Crystal record: Ca10As5ClBr4 (R-3m)

Ca10As5ClBr4 was modelled from Ba10N5ClBr4 (R-3m) by replacing N by As, then replacing Ba by Ca.

How was it computed?
PBEsol: plane-wave DFT (VASP), gave the structure
PET-OMat-S: machine-learned potential, relaxed for itself

Computing times, on virtual CPUs of a shared server
Method | k-points | One run
PBEsol (VASP) | 5×5×5 | 3.4 min on 8 CPUs
PET-OMat-S | n/a | under 1 s on 1 CPU
One run is the wall time to compute the 20-atom cell from scratch, at fixed geometry with those k-points, plus any analysis of its bands, orbitals and charges, which differs between methods.

The formation energy's elemental references include the Br2 molecule.

Where are the atoms?
data_Ca10As5ClBr4
_symmetry_space_group_name_H-M 'R-3m'
_symmetry_Int_Tables_number 166
_cell_length_a 4.261
_cell_length_b 4.261
_cell_length_c 103.403
_cell_angle_alpha 90
_cell_angle_beta 90
_cell_angle_gamma 120
loop_
_atom_site_label
_atom_site_fract_x
_atom_site_fract_y
_atom_site_fract_z
As1 0 0 0.3013
As2 0 0 0.5
As3 0 0 0.0994
Cl1 0 0 0
Br1 0 0 0.399
Br2 0 0 0.2003
Ca1 0 0 0.3512
Ca2 0 0 0.1525
Ca3 0 0 0.2482
Ca4 0 0 0.0462
Ca5 0 0 0.4469

What does the calculation predict?
Property | Method and value
Band gap (eV) | PBEsol gives 1.29
Formation energy (eV/atom) | PBEsol gives −1.627, PET-OMat-S gives −1.624
Volume per atom (Å³) | PBEsol gives 27.10, PET-OMat-S gives 28.60
Bulk modulus (GPa) | PET-OMat-S gives 30
Harmonic-mean electron mass (m_e) | PBEsol gives 0.427
Harmonic-mean hole mass (m_e) | PBEsol gives 0.54

In PBEsol the gap is indirect; the valence edge is mainly As p and Ca d; the conduction edge is mainly Ca d. Local-orbital PBE in the program CP2K disagrees on the harmonic-mean electron mass, giving 0.266 m_e.

What is known of its stability?
At 0 K, PET-OMat-S finds no imaginary vibration in a supercell of 80 atoms.